Relaxed structures: Zn5SSe3Te

Films of Zn5SSe3Te with (010) faces were cut to different thicknesses. Each has the bulk's composition, and bare surfaces. Indices refer to the conventional cell of the ordered crystal (Imm2). On the tetragonal axes of the simpler crystal in which S and Se aren't told apart, (010) is of the type {100}. The in-plane lattice was held at the bulk's, and all atoms relaxed.

The (010) surface of Zn5SSe3Te (Imm2), 4.0 Å film, relaxed in PBEsol (Quantum ESPRESSO):
20
Lattice="28.186 0 0 0 4.0143 0 0 0 15.0094" pbc="T T F"
Te 7.157 0 5.795
Se 1.651 0 6.279
Se 12.957 0 6.346
Se 18.584 0 6.391
S 24.132 0 6.739
Zn 8.312 2.007 6.86
Zn 2.633 2.007 7.156
Zn 13.911 2.007 7.239
Zn 19.482 2.007 7.362
Zn 25.065 2.007 7.375
Zn 5.389 0 7.647
Zn 10.972 0 7.634
Zn 28.004 0 7.771
Zn 16.726 0 7.854
Zn 22.405 0 8.149
S 10.039 2.007 8.27
Se 4.491 2.007 8.618
Se 15.744 2.007 8.73
Se 27.05 2.007 8.664
Te 21.25 2.007 9.215

The (010) surface of Zn5SSe3Te (Imm2), 6.0 Å film, relaxed in PBEsol (Quantum ESPRESSO):
30
Lattice="28.186 0 0 0 4.0143 0 0 0 17.0188" pbc="T T F"
Te 7.129 0 6.182
Se 18.155 0 6.347
Se 1.449 0 6.361
Se 12.596 0 6.354
S 24.168 0 6.493
Zn 2.597 2.007 6.941
Zn 13.743 2.007 6.931
Zn 19.329 2.007 6.872
Zn 25.179 2.007 6.937
Zn 8.459 2.007 6.967
Zn 0.266 0 8.509
Zn 5.876 0 8.509
Zn 11.427 0 8.509
Zn 17.007 0 8.509
Zn 23.012 0 8.509
Se 4.419 2.007 8.509
S 10.132 2.007 8.509
Se 15.559 2.007 8.509
Te 21.334 2.007 8.509
Se 27.011 2.007 8.509
Zn 2.597 2.007 10.078
Zn 8.459 2.007 10.052
Zn 13.743 2.007 10.088
Zn 19.329 2.007 10.146
Zn 25.179 2.007 10.082
S 24.168 0 10.526
Se 1.449 0 10.658
Se 12.596 0 10.665
Se 18.155 0 10.672
Te 7.129 0 10.837

The (010) surface of Zn5SSe3Te (Imm2), 8.0 Å film, relaxed in PBEsol (Quantum ESPRESSO):
40
Lattice="28.186 0 0 0 4.0143 0 0 0 19.0282" pbc="T T F"
S 24.19 0 6.059
Se 1.671 0 6.207
Se 17.899 0 6.201
Te 7.337 0 6.472
Zn 25.143 2.007 6.62
Se 12.434 0 6.708
Zn 19.084 2.007 6.714
Zn 2.686 2.007 7.014
Zn 13.575 2.007 7.321
Zn 8.504 2.007 7.508
Zn 22.869 0 7.933
Zn 0.19 0 8.114
Te 21.227 2.007 8.139
Se 26.957 2.007 8.19
Zn 16.885 0 8.4
Zn 5.803 0 8.573
Se 4.372 2.007 8.708
Se 15.498 2.007 8.735
Zn 11.35 0 8.871
S 10.093 2.007 9.117
S 24.186 0 9.911
Zn 25.443 2.007 10.157
Se 1.405 0 10.293
Se 18.465 0 10.32
Zn 19.896 2.007 10.455
Zn 2.792 2.007 10.628
Se 12.864 0 10.838
Te 7.134 0 10.889
Zn 14.283 2.007 10.914
Zn 8.776 2.007 11.095
Zn 22.597 0 11.52
Zn 27.668 0 11.708
Zn 16.779 0 12.015
Zn 4.991 0 12.314
Se 26.527 2.007 12.32
Zn 11.05 0 12.409
Te 21.43 2.007 12.557
Se 3.806 2.007 12.827
Se 15.764 2.007 12.822
S 10.097 2.007 12.97
